Relaxed structures: Sc4Ta3NbO16

In Sc4Ta3NbO16, every Sc atom was replaced by Al or Y. Each began in the structure of Sc4Ta3NbO16, and the atoms and the lattice relaxed within its symmetry.

Al4Ta3NbO16 (C2), relaxed in PBEsol (VASP):
{"group": "C2", "cell": {"a": 9.187, "b": 10.908, "c": 6.662, "beta": 133.42}, "sites": [["Al", "2b", 0, 0.2941, 0.5], ["Al", "2b", 0, 0.7928, 0.5], ["Al", "4c", 0.2498, 0.0434, 0.4991], ["Nb", "2a", 0, 0.2206, 0], ["O", "4c", 0.0313, 0.4283, 0.3277], ["O", "4c", 0.0316, 0.9285, 0.3285], ["O", "4c", 0.047, 0.1786, 0.3268], ["O", "4c", 0.0474, 0.6785, 0.3291], ["O", "4c", 0.1981, 0.5662, 0.1801], ["O", "4c", 0.1981, 0.0662, 0.1796], ["O", "4c", 0.2321, 0.8159, 0.1798], ["O", "4c", 0.2327, 0.3156, 0.1808], ["Ta", "2a", 0, 0.7174, 0], ["Ta", "4c", 0.2492, 0.9679, 0]]}

Y4Ta3NbO16 (C2), relaxed in PBEsol (VASP):
{"group": "C2", "cell": {"a": 10.204, "b": 10.827, "c": 6.91, "beta": 130.55}, "sites": [["Nb", "2a", 0, 0.7245, 0], ["O", "4c", 0.0128, 0.0947, 0.2593], ["O", "4c", 0.0128, 0.5947, 0.2622], ["O", "4c", 0.0491, 0.3351, 0.8483], ["O", "4c", 0.05, 0.8344, 0.85], ["O", "4c", 0.2004, 0.9146, 0.6507], ["O", "4c", 0.2018, 0.4143, 0.6528], ["O", "4c", 0.2358, 0.6546, 0.2393], ["O", "4c", 0.237, 0.155, 0.2405], ["Ta", "2a", 0, 0.2225, 0], ["Ta", "4c", 0.2493, 0.5274, 0.4996], ["Y", "2b", 0, 0.2575, 0.5], ["Y", "2b", 0, 0.7567, 0.5], ["Y", "4c", 0.2487, 0.493, 0.9995]]}

Y4Ta3NbO16 (C2), held on the lattice of Sc4Ta3NbO16, relaxed in r2SCAN (VASP):
{"group": "C2", "cell": {"a": 9.592, "b": 11.404, "c": 7.029, "beta": 132.93}, "sites": [["Nb", "2a", 0, 0.2289, 0], ["O", "4c", 0.0054, 0.4167, 0.7125], ["O", "4c", 0.0064, 0.9183, 0.7127], ["O", "4c", 0.0426, 0.1681, 0.2834], ["O", "4c", 0.0454, 0.6681, 0.2891], ["O", "4c", 0.2035, 0.8362, 0.178], ["O", "4c", 0.204, 0.3371, 0.1803], ["O", "4c", 0.2254, 0.5868, 0.1782], ["O", "4c", 0.2289, 0.0861, 0.1822], ["Ta", "2a", 0, 0.7259, 0], ["Ta", "4c", 0.2496, 0.4761, 0.9985], ["Y", "2b", 0, 0.265, 0.5], ["Y", "2b", 0, 0.7655, 0.5], ["Y", "4c", 0.25, 0.0155, 0.4996]]}

Y4Ta3NbO16 (C2), held on the lattice of Sc4Ta3NbO16, relaxed in PBEsol (VASP):
{"group": "C2", "cell": {"a": 9.563, "b": 11.347, "c": 7.005, "beta": 132.97}, "sites": [["Nb", "2b", 0, 0.9792, 0.5], ["O", "4c", 0.0052, 0.1654, 0.2133], ["O", "4c", 0.0063, 0.6667, 0.2137], ["O", "4c", 0.0419, 0.9169, 0.7824], ["O", "4c", 0.0439, 0.4164, 0.7877], ["O", "4c", 0.2045, 0.5879, 0.6812], ["O", "4c", 0.2048, 0.0886, 0.6829], ["O", "4c", 0.2281, 0.3385, 0.6821], ["O", "4c", 0.2307, 0.8378, 0.6848], ["Ta", "2b", 0, 0.4764, 0.5], ["Ta", "4c", 0.2494, 0.2265, 0.4986], ["Y", "2a", 0, 0.0141, 0], ["Y", "2a", 0, 0.5147, 0], ["Y", "4c", 0.2499, 0.7648, 0.9991]]}
